Relaxed structures: Pt3Al

In Pt3Al, one Pt atom in 24 (site 1 of 2) was replaced by Ge, Sb or Pb. All runs used one cell of 32 atoms, in which the atoms and the lattice relaxed.

Ge substituting for Pt (site 1 of 2) in Pt3Al (I4/mcm), 1 in 24, relaxed in r2SCAN:
{"group": "I4/mmm", "cell": {"a": 7.816, "c": 15.411}, "sites": [["Al", "8f", 0.25, 0.25, 0.25], ["Al", "8h", 0.2374, 0.2374, 0], ["Ge", "2b", 0, 0, 0.5], ["Pt", "2a", 0, 0, 0], ["Pt", "4c", 0, 0.5, 0], ["Pt", "4d", 0, 0.5, 0.25], ["Pt", "4e", 0, 0, 0.2523], ["Pt", "16n", 0, 0.2472, 0.3802], ["Pt", "16n", 0, 0.2509, 0.1261]]}

Ge substituting for Pt (site 1 of 2) in Pt3Al (I4/mcm), 1 in 24, relaxed in PBEsol:
{"group": "I4/mmm", "cell": {"a": 7.784, "c": 15.359}, "sites": [["Al", "8f", 0.25, 0.25, 0.25], ["Al", "8h", 0.2379, 0.2379, 0], ["Ge", "2b", 0, 0, 0.5], ["Pt", "2a", 0, 0, 0], ["Pt", "4c", 0, 0.5, 0], ["Pt", "4d", 0, 0.5, 0.25], ["Pt", "4e", 0, 0, 0.2522], ["Pt", "16n", 0, 0.2475, 0.3799], ["Pt", "16n", 0, 0.2508, 0.1261]]}

Ge substituting for Pt (site 1 of 2) in Pt3Al (I4/mcm), 1 in 24, relaxed in HSE06:
{"group": "I4/mmm", "cell": {"a": 7.797, "c": 15.373}, "sites": [["Al", "8f", 0.25, 0.25, 0.25], ["Al", "8h", 0.2368, 0.2368, 0], ["Ge", "2b", 0, 0, 0.5], ["Pt", "2a", 0, 0, 0], ["Pt", "4c", 0, 0.5, 0], ["Pt", "4d", 0, 0.5, 0.25], ["Pt", "4e", 0, 0, 0.2521], ["Pt", "16n", 0, 0.2469, 0.3804], ["Pt", "16n", 0, 0.251, 0.1258]]}

Sb substituting for Pt (site 1 of 2) in Pt3Al (I4/mcm), 1 in 24, relaxed in r2SCAN:
{"group": "I422", "cell": {"a": 7.846, "c": 15.54}, "sites": [["Al", "8g", 0.2315, 0.2315, 0], ["Al", "8j", 0.2498, 0.2502, 0.75], ["Pt", "2a", 0, 0, 0], ["Pt", "4c", 0, 0.5, 0], ["Pt", "4d", 0, 0.5, 0.25], ["Pt", "4e", 0, 0, 0.2517], ["Pt", "16k", 0.0253, 0.2507, 0.8735], ["Pt", "16k", 0.0304, 0.2499, 0.3779], ["Sb", "2b", 0, 0, 0.5]]}

Sb substituting for Pt (site 1 of 2) in Pt3Al (I4/mcm), 1 in 24, relaxed in HSE06:
{"group": "I422", "cell": {"a": 7.83, "c": 15.467}, "sites": [["Al", "8g", 0.2312, 0.2312, 0], ["Al", "8j", 0.2495, 0.2505, 0.75], ["Pt", "2a", 0, 0, 0], ["Pt", "4c", 0, 0.5, 0], ["Pt", "4d", 0, 0.5, 0.25], ["Pt", "4e", 0, 0, 0.2514], ["Pt", "16k", 0.0209, 0.2509, 0.8738], ["Pt", "16k", 0.0257, 0.2495, 0.3782], ["Sb", "2b", 0, 0, 0.5]]}

Pb substituting for Pt (site 1 of 2) in Pt3Al (I4/mcm), 1 in 24, relaxed in r2SCAN:
{"group": "I422", "cell": {"a": 7.839, "c": 15.671}, "sites": [["Al", "8g", 0.2317, 0.2317, 0], ["Al", "8j", 0.248, 0.252, 0.75], ["Pb", "2b", 0, 0, 0.5], ["Pt", "2a", 0, 0, 0], ["Pt", "4c", 0, 0.5, 0], ["Pt", "4d", 0, 0.5, 0.25], ["Pt", "4e", 0, 0, 0.2513], ["Pt", "16k", 0.0347, 0.2507, 0.8737], ["Pt", "16k", 0.0417, 0.2516, 0.3754]]}

Pb substituting for Pt (site 1 of 2) in Pt3Al (I4/mcm), 1 in 24, relaxed in PBEsol:
{"group": "I422", "cell": {"a": 7.811, "c": 15.558}, "sites": [["Al", "8g", 0.2326, 0.2326, 0], ["Al", "8j", 0.2484, 0.2516, 0.75], ["Pb", "2b", 0, 0, 0.5], ["Pt", "2a", 0, 0, 0], ["Pt", "4c", 0, 0.5, 0], ["Pt", "4d", 0, 0.5, 0.25], ["Pt", "4e", 0, 0, 0.2509], ["Pt", "16k", 0.0225, 0.2503, 0.8739], ["Pt", "16k", 0.0276, 0.252, 0.3749]]}

Pb substituting for Pt (site 1 of 2) in Pt3Al (I4/mcm), 1 in 24, relaxed in HSE06:
{"group": "I422", "cell": {"a": 7.826, "c": 15.591}, "sites": [["Al", "8g", 0.2316, 0.2316, 0], ["Al", "8j", 0.2478, 0.2522, 0.75], ["Pb", "2b", 0, 0, 0.5], ["Pt", "2a", 0, 0, 0], ["Pt", "4c", 0, 0.5, 0], ["Pt", "4d", 0, 0.5, 0.25], ["Pt", "4e", 0, 0, 0.2509], ["Pt", "16k", 0.033, 0.2508, 0.874], ["Pt", "16k", 0.0404, 0.2512, 0.3756]]}
